Relaxed structures: LaCo

In LaCo, one Co atom in 14 was replaced by Ni or Au. All runs used one cell of 28 atoms, in which the atoms and the lattice relaxed.

LaCo (R-3m), relaxed in r2SCAN:
{"group": "R-3m", "cell": {"a": 4.0, "c": 22.249}, "sites": [["Co", "6c", 0, 0, 0.3321], ["La", "6c", 0, 0, 0.0833]]}

LaCo (R-3m), relaxed in PBEsol:
{"group": "R-3m", "cell": {"a": 3.952, "c": 21.149}, "sites": [["Co", "6c", 0, 0, 0.3327], ["La", "6c", 0, 0, 0.087]]}

LaCo (R-3m), relaxed in HSE06:
{"group": "R-3m", "cell": {"a": 4.018, "c": 21.699}, "sites": [["Co", "6c", 0, 0, 0.3325], ["La", "6c", 0, 0, 0.0833]]}

LaCo (R-3m), relaxed in HSE12:
{"group": "R-3m", "cell": {"a": 4.019, "c": 21.566}, "sites": [["Co", "6c", 0, 0, 0.3325], ["La", "6c", 0, 0, 0.0835]]}

Ni substituting for Co in LaCo (R-3m), 1 in 14, relaxed in r2SCAN:
{"group": "R3", "cell": {"a": 10.581, "c": 22.293}, "sites": [["Co", "3a", 0, 0, 0.9041], ["Co", "9b", 0.0436, 0.2376, 0.5708], ["Co", "9b", 0.0499, 0.2397, 0.9061], ["Co", "9b", 0.1387, 0.7144, 0.9033], ["Co", "9b", 0.1405, 0.7109, 0.2393], ["La", "3a", 0, 0, 0.4883], ["La", "3a", 0, 0, 0.6551], ["La", "9b", 0.0483, 0.2393, 0.1544], ["La", "9b", 0.0484, 0.239, 0.3212], ["La", "9b", 0.1447, 0.7157, 0.4879], ["La", "9b", 0.1449, 0.7161, 0.6554], ["Ni", "3a", 0, 0, 0.2373]]}

Ni substituting for Co in LaCo (R-3m), 1 in 14, relaxed in PBEsol:
{"group": "R3", "cell": {"a": 10.459, "c": 21.274}, "sites": [["Co", "3a", 0, 0, 0.0956], ["Co", "9b", 0.0451, 0.8083, 0.428], ["Co", "9b", 0.048, 0.8062, 0.7626], ["Co", "9b", 0.1408, 0.4292, 0.0955], ["Co", "9b", 0.1429, 0.4281, 0.7613], ["La", "3a", 0, 0, 0.3417], ["La", "3a", 0, 0, 0.5151], ["La", "9b", 0.048, 0.8104, 0.1821], ["La", "9b", 0.0484, 0.8108, 0.0082], ["La", "9b", 0.1419, 0.4272, 0.5152], ["La", "9b", 0.1428, 0.4277, 0.3423], ["Ni", "3a", 0, 0, 0.7625]]}

Ni substituting for Co in LaCo (R-3m), 1 in 14, relaxed in HSE06:
{"group": "R3", "cell": {"a": 10.63, "c": 21.84}, "sites": [["Co", "3a", 0, 0, 0.9046], ["Co", "9b", 0.0442, 0.2374, 0.5711], ["Co", "9b", 0.0492, 0.2392, 0.906], ["Co", "9b", 0.1388, 0.7145, 0.9032], ["Co", "9b", 0.1421, 0.7125, 0.2392], ["La", "3a", 0, 0, 0.4886], ["La", "3a", 0, 0, 0.6551], ["La", "9b", 0.0478, 0.2393, 0.1544], ["La", "9b", 0.0479, 0.2395, 0.3209], ["La", "9b", 0.1445, 0.7162, 0.4883], ["La", "9b", 0.145, 0.7167, 0.6551], ["Ni", "3a", 0, 0, 0.2371]]}

Ni substituting for Co in LaCo (R-3m), 1 in 14, relaxed in HSE12 (doubtful: the cells may differ in a second way, such as a distortion that only some of them made, so their differences needn't come from the stated change):
{"group": "R3", "cell": {"a": 10.671, "c": 21.762}, "sites": [["Co", "3a", 0, 0, 0.0961], ["Co", "9b", 0.0436, 0.8084, 0.4272], ["Co", "9b", 0.0441, 0.801, 0.7635], ["Co", "9b", 0.133, 0.432, 0.0954], ["Co", "9b", 0.151, 0.424, 0.7608], ["La", "3a", 0, 0, 0.3446], ["La", "3a", 0, 0, 0.5106], ["La", "9b", 0.0603, 0.8166, 0.1775], ["La", "9b", 0.0603, 0.8174, 0.0125], ["La", "9b", 0.1423, 0.4313, 0.3459], ["La", "9b", 0.1427, 0.4312, 0.5124], ["Ni", "3a", 0, 0, 0.7634]]}

Au substituting for Co in LaCo (R-3m), 1 in 14, relaxed in r2SCAN:
{"group": "R3", "cell": {"a": 10.665, "c": 22.402}, "sites": [["Au", "3a", 0, 0, 0.9513], ["Co", "3a", 0, 0, 0.6197], ["Co", "9b", 0.0395, 0.2364, 0.2847], ["Co", "9b", 0.0477, 0.2357, 0.6209], ["Co", "9b", 0.1247, 0.7173, 0.618], ["Co", "9b", 0.1401, 0.7053, 0.9528], ["La", "3a", 0, 0, 0.2011], ["La", "3a", 0, 0, 0.3689], ["La", "9b", 0.0501, 0.251, 0.8683], ["La", "9b", 0.051, 0.2496, 0.0358], ["La", "9b", 0.1447, 0.7147, 0.202], ["La", "9b", 0.1453, 0.7162, 0.3705]]}

Au substituting for Co in LaCo (R-3m), 1 in 14, relaxed in PBEsol:
{"group": "R3", "cell": {"a": 10.547, "c": 21.506}, "sites": [["Au", "3a", 0, 0, 0.9516], ["Co", "3a", 0, 0, 0.6196], ["Co", "9b", 0.0414, 0.2357, 0.2852], ["Co", "9b", 0.0437, 0.2341, 0.62], ["Co", "9b", 0.1273, 0.7189, 0.6186], ["Co", "9b", 0.1413, 0.7066, 0.9525], ["La", "3a", 0, 0, 0.1985], ["La", "3a", 0, 0, 0.372], ["La", "9b", 0.0498, 0.2505, 0.8659], ["La", "9b", 0.0522, 0.2506, 0.0384], ["La", "9b", 0.1434, 0.7131, 0.1994], ["La", "9b", 0.1437, 0.7139, 0.3728]]}

Au substituting for Co in LaCo (R-3m), 1 in 14, relaxed in HSE06:
{"group": "R3", "cell": {"a": 10.714, "c": 22.015}, "sites": [["Au", "3a", 0, 0, 0.7638], ["Co", "3a", 0, 0, 0.0929], ["Co", "9b", 0.0403, 0.8087, 0.4286], ["Co", "9b", 0.0521, 0.7932, 0.7632], ["Co", "9b", 0.1394, 0.4302, 0.0964], ["Co", "9b", 0.1447, 0.432, 0.7595], ["La", "3a", 0, 0, 0.3458], ["La", "3a", 0, 0, 0.5132], ["La", "9b", 0.0468, 0.8102, 0.178], ["La", "9b", 0.0496, 0.8127, 0.0108], ["La", "9b", 0.132, 0.4142, 0.5125], ["La", "9b", 0.135, 0.4161, 0.3459]]}

Au substituting for Co in LaCo (R-3m), 1 in 14, relaxed in HSE12 (doubtful: the cells may differ in a second way, such as a distortion that only some of them made, so their differences needn't come from the stated change):
{"group": "R3", "cell": {"a": 10.807, "c": 21.79}, "sites": [["Au", "3a", 0, 0, 0.9492], ["Co", "3a", 0, 0, 0.6239], ["Co", "9b", 0.0335, 0.2299, 0.622], ["Co", "9b", 0.0504, 0.2348, 0.2846], ["Co", "9b", 0.1351, 0.7021, 0.9526], ["Co", "9b", 0.1425, 0.7443, 0.6171], ["La", "3a", 0, 0, 0.1998], ["La", "3a", 0, 0, 0.3687], ["La", "9b", 0.0677, 0.2642, 0.8696], ["La", "9b", 0.0698, 0.2618, 0.0327], ["La", "9b", 0.1415, 0.7058, 0.2032], ["La", "9b", 0.145, 0.7093, 0.371]]}
